Relaxed structures: Mg2GaPN4

In Mg2GaPN4, a fraction x of the P atoms was replaced by As. Every composition used one cell of 16 atoms with 2 of these sites, and the atoms and the lattice relaxed.

Mg2GaPN4 (Pmn21), relaxed in r2SCAN+D4+SOC (our DFT code):
{"group": "Pmn2_1", "cell": {"a": 6.125, "b": 5.614, "c": 5.059}, "sites": [["Ga", "2a", 0, 0.6462, 0.506], ["Mg", "4b", 0.2479, 0.8292, 0.9994], ["N", "2a", 0, 0.3445, 0.3327], ["N", "2a", 0, 0.608, 0.8883], ["N", "4b", 0.2228, 0.1869, 0.91], ["P", "2a", 0, 0.3355, 0.0089]]}

Mg2GaPN4 (Pmn21), relaxed in LDA (SIESTA):
{"group": "Pmn2_1", "cell": {"a": 6.109, "b": 5.623, "c": 5.064}, "sites": [["Ga", "2a", 0, 0.6464, 0.506], ["Mg", "4b", 0.2481, 0.8294, 0.0002], ["N", "2a", 0, 0.3459, 0.3336], ["N", "2a", 0, 0.6091, 0.8868], ["N", "4b", 0.224, 0.186, 0.9097], ["P", "2a", 0, 0.336, 0.0086]]}

Mg4Ga2AsPN8 (Pm), relaxed in PBEsol (our DFT code):
{"group": "Pm", "cell": {"a": 5.133, "b": 6.234, "c": 5.704, "beta": 90.07}, "sites": [["As", "1a", 0.9906, 0, 0.6628], ["Ga", "1a", 0.4936, 0, 0.3477], ["Ga", "1b", 0.995, 0.5, 0.6447], ["Mg", "2c", 0.5008, 0.2579, 0.8317], ["Mg", "2c", 0.9999, 0.2543, 0.1715], ["N", "1a", 0.1159, 0, 0.3698], ["N", "1a", 0.6421, 0, 0.6568], ["N", "1b", 0.1715, 0.5, 0.3483], ["N", "1b", 0.6164, 0.5, 0.6067], ["N", "2c", 0.0936, 0.2389, 0.8204], ["N", "2c", 0.5918, 0.2798, 0.1891], ["P", "1b", 0.4933, 0.5, 0.3377]]}

Mg4Ga2AsPN8 (Pm), relaxed in r2SCAN+D4+SOC (our DFT code):
{"group": "Pm", "cell": {"a": 5.11, "b": 6.217, "c": 5.672, "beta": 90.06}, "sites": [["As", "1a", 0.9904, 0, 0.6633], ["Ga", "1a", 0.4936, 0, 0.3474], ["Ga", "1b", 0.9951, 0.5, 0.6451], ["Mg", "2c", 0.0001, 0.2542, 0.1713], ["Mg", "2c", 0.5008, 0.2578, 0.8318], ["N", "1a", 0.115, 0, 0.3698], ["N", "1a", 0.6421, 0, 0.6577], ["N", "1b", 0.1714, 0.5, 0.3474], ["N", "1b", 0.6156, 0.5, 0.6071], ["N", "2c", 0.0939, 0.2386, 0.8202], ["N", "2c", 0.5922, 0.2799, 0.1891], ["P", "1b", 0.4932, 0.5, 0.3373]]}

Mg4Ga2AsPN8 (Pm), relaxed in LDA (SIESTA):
{"group": "Pm", "cell": {"a": 5.115, "b": 6.21, "c": 5.686, "beta": 90.09}, "sites": [["As", "1a", 0.991, 0, 0.6626], ["Ga", "1a", 0.4939, 0, 0.3469], ["Ga", "1b", 0.995, 0.5, 0.6445], ["Mg", "2c", 0.5008, 0.2583, 0.8323], ["Mg", "2c", 0.9991, 0.2548, 0.1712], ["N", "1a", 0.1166, 0, 0.3667], ["N", "1a", 0.639, 0, 0.6568], ["N", "1b", 0.1702, 0.5, 0.3485], ["N", "1b", 0.617, 0.5, 0.6081], ["N", "2c", 0.0948, 0.2413, 0.8218], ["N", "2c", 0.5925, 0.2789, 0.1885], ["P", "1b", 0.4934, 0.5, 0.338]]}

Mg2GaAsN4 (Pmn21), relaxed in PBEsol (our DFT code):
{"group": "Pmn2_1", "cell": {"a": 6.316, "b": 5.761, "c": 5.195}, "sites": [["As", "2a", 0, 0.3392, 0.0079], ["Ga", "2a", 0, 0.6516, 0.5055], ["Mg", "4b", 0.2484, 0.8313, 0.0002], ["N", "2a", 0, 0.3464, 0.3536], ["N", "2a", 0, 0.6289, 0.8798], ["N", "4b", 0.2363, 0.1816, 0.9038]]}

Mg2GaAsN4 (Pmn21), relaxed in LDA (SIESTA):
{"group": "Pmn2_1", "cell": {"a": 6.299, "b": 5.747, "c": 5.181}, "sites": [["As", "2a", 0, 0.3396, 0.0078], ["Ga", "2a", 0, 0.6519, 0.5053], ["Mg", "4b", 0.2484, 0.8318, 0.0005], ["N", "2a", 0, 0.3464, 0.3568], ["N", "2a", 0, 0.6319, 0.8787], ["N", "4b", 0.2385, 0.1803, 0.9026]]}
